Crystal record: Ti2W2IrCu3 (I4mm)

Ti2W2IrCu3 was derived from Ti2W2CoCu3 (I4mm; itself made from TiCu by substitution) by replacing Co by Ir.

We optimised the atoms and lattice with plane-wave PBE in VASP, keeping the symmetry. We then ran r2SCAN (GPAW) on the result. For comparison we relaxed it with the machine-learned potential MACE-MPA-0.

Computing times, on virtual CPUs of a shared server
Method | k-points | One run
PBE (VASP) | 9×9×9 | not given
r2SCAN (GPAW) | 9×9×9 | 9.9 min on 8 CPUs
MACE-MPA-0 | n/a | under 1 s on 1 CPU
One run is the wall time to compute the 8-atom cell from scratch, at fixed geometry with those k-points, plus any analysis of its bands, orbitals and charges, which differs between methods.

The density of states is a broadened average over interpolated bands, and can be 20% or more from the value at the Fermi level itself.

Property | PBE | MACE-MPA-0 | r2SCAN
Formation energy (eV/atom) | −0.027 | −0.053 | n/a
Volume per atom (Å³) | 14.60 | 14.41 | n/a
Density of states at E_F (states/eV per atom) | 0.75 | n/a | 0.68

It has no band gap in PBE, and the states at the Fermi level are mainly W d and Ti d.

At 0 K, MACE-MPA-0 finds a vibration that is very soft or unstable.

The crystal is tetragonal (I4mm). Its primitive cell in extended XYZ format, in Å:
8
Lattice="0 -4.5036 0 -4.5036 0 0 2.2518 -2.2518 -5.7588" pbc="T T T"
Ti -2.252 -2.252 -4.937
Ti 0 -4.504 -4.981
Ir 0 -4.504 -2.107
Cu 0 -2.252 -3.575
Cu -2.252 -4.504 -3.575
Cu -2.252 -2.252 -2.276
W -2.252 -4.504 -0.792
W 0 -2.252 -0.792